Relaxed structures: BaSrTi2O6

One point defect at a time was put into BaSrTi2O6: O vacancy (site 1 of 2); Ti vacancy; H interstitial. The perfect cell has 30 atoms. Its lattice was held, and the atoms relaxed.

A neutral O vacancy (site 1 of 2) in BaSrTi2O6 (I4mm), 30-atom cell, spin-polarized, relaxed in PBEsol (VASP):
29
Lattice="0 0 -5.5569 5.5569 0 0 -2.7785 -11.8978 2.7785" pbc="T T T"
O 1.388 -3.689 -4.169
O 4.165 -3.655 -4.165
O -0.064 -5.716 -2.869
Ti -0.008 -11.628 -2.789
Sr 2.775 -9.765 -2.775
O -0.085 -9.576 -2.842
Ba 2.772 -5.608 -2.772
Ti -0.01 -3.66 -2.788
O 0.001 -1.697 -2.778
Sr 2.779 -1.696 -2.779
Ti 0.07 -7.645 -2.704
O -1.388 -11.602 -1.39
O 1.4 -11.547 -1.4
O -1.392 -7.647 -1.395
O 1.386 -7.642 -1.386
O 1.379 -3.746 -1.379
O 4.169 -3.689 -1.388
Ti 2.704 -7.645 -0.07
Ti 2.789 -11.628 0.008
Ba 0.005 -9.683 -0.005
Sr 0.002 -5.522 -0.002
Ti 2.788 -3.66 0.01
Ba 0 -1.696 0
O 2.778 -1.697 -0.001
O 2.842 -9.576 0.085
O 2.869 -5.716 0.064
O -1.387 -11.633 1.387
O 1.39 -11.602 1.388
O 1.395 -7.647 1.392

A neutral H interstitial in BaSrTi2O6 (I4mm), 30-atom cell, relaxed in PBEsol (VASP):
31
Lattice="0 0 -5.5569 5.5569 0 0 -2.7785 -11.8978 2.7785" pbc="T T T"
O 1.451 -3.724 -4.177
O 4.24 -3.618 -4.141
H 0.687 -6.035 -3.472
O 0.064 -5.647 -2.789
Ti 0.104 -3.524 -2.791
O 0.133 -1.664 -2.767
Sr 2.866 -1.661 -2.753
Ti 0.063 -11.68 -2.748
Sr 2.825 -9.679 -2.724
O 0.137 -9.649 -2.749
Ti 0.012 -7.828 -2.698
Ba 2.948 -5.63 -2.745
O -1.331 -11.554 -1.367
O 1.472 -7.629 -1.392
O 1.492 -3.684 -1.399
O 4.287 -3.67 -1.383
O 1.447 -11.631 -1.347
O -1.286 -7.653 -1.304
Sr 0.071 -5.597 -0.171
Ti 2.838 -11.543 0.031
O 2.929 -5.653 0.014
Ti 2.867 -3.685 0.018
Ba 0.077 -1.672 0.012
O 2.827 -1.701 0.023
Ba 0.049 -9.638 0.055
O 2.779 -9.594 0.06
Ti 2.815 -7.608 0.057
O -1.322 -11.577 1.425
O 1.456 -11.635 1.422
O 1.327 -7.438 1.384
O -1.424 -7.73 1.516
